Relaxed structures: MgGeN2

In MgGeN2, every Ge atom was replaced by Si or Sn. Each began in the structure of MgGeN2, and the atoms and the lattice relaxed within its symmetry.

MgGeN2 (R3m), relaxed in BLYP (SIESTA):
{"group": "R3m", "cell": {"a": 3.306, "c": 16.505}, "sites": [["Ge", "3a", 0, 0, 0.5088], ["Mg", "3a", 0, 0, 0.9954], ["N", "3a", 0, 0, 0.1274], ["N", "3a", 0, 0, 0.6184]]}

MgSiN2 (R3m), relaxed in PBEsol (VASP):
{"group": "R3m", "cell": {"a": 3.075, "c": 15.902}, "sites": [["Mg", "3a", 0, 0, 0.0031], ["N", "3a", 0, 0, 0.3881], ["N", "3a", 0, 0, 0.8674], ["Si", "3a", 0, 0, 0.4913]]}

MgSiN2 (R3m), relaxed in BLYP (SIESTA):
{"group": "R3m", "cell": {"a": 3.146, "c": 16.105}, "sites": [["Mg", "3a", 0, 0, 0.9961], ["N", "3a", 0, 0, 0.1323], ["N", "3a", 0, 0, 0.6125], ["Si", "3a", 0, 0, 0.5092]]}

MgSnN2 (R3m), relaxed in PBEsol (VASP):
{"group": "R3m", "cell": {"a": 3.405, "c": 16.813}, "sites": [["Mg", "3a", 0, 0, 0.9957], ["N", "3a", 0, 0, 0.123], ["N", "3a", 0, 0, 0.6249], ["Sn", "3a", 0, 0, 0.5064]]}

MgSnN2 (R3m), relaxed in BLYP (SIESTA):
{"group": "R3m", "cell": {"a": 3.515, "c": 17.264}, "sites": [["Mg", "3a", 0, 0, 0.9953], ["N", "3a", 0, 0, 0.122], ["N", "3a", 0, 0, 0.6259], ["Sn", "3a", 0, 0, 0.5068]]}

MgSnN2 (R3m), held on the lattice of MgGeN2, relaxed in PBEsol (VASP):
{"group": "R3m", "cell": {"a": 3.2, "c": 16.198}, "sites": [["Mg", "3a", 0, 0, 0.0028], ["N", "3a", 0, 0, 0.374], ["N", "3a", 0, 0, 0.8799], ["Sn", "3a", 0, 0, 0.4934]]}

MgSnN2 (R3m), held on the lattice of MgGeN2, relaxed in r2SCAN (VASP):
{"group": "R3m", "cell": {"a": 3.199, "c": 16.152}, "sites": [["Mg", "3a", 0, 0, 0.9972], ["N", "3a", 0, 0, 0.1202], ["N", "3a", 0, 0, 0.6262], ["Sn", "3a", 0, 0, 0.5064]]}

MgSnN2 (R3m), held on the lattice of MgGeN2, relaxed in BLYP (SIESTA):
{"group": "R3m", "cell": {"a": 3.306, "c": 16.505}, "sites": [["Mg", "3a", 0, 0, 0.9963], ["N", "3a", 0, 0, 0.1197], ["N", "3a", 0, 0, 0.6273], ["Sn", "3a", 0, 0, 0.5066]]}
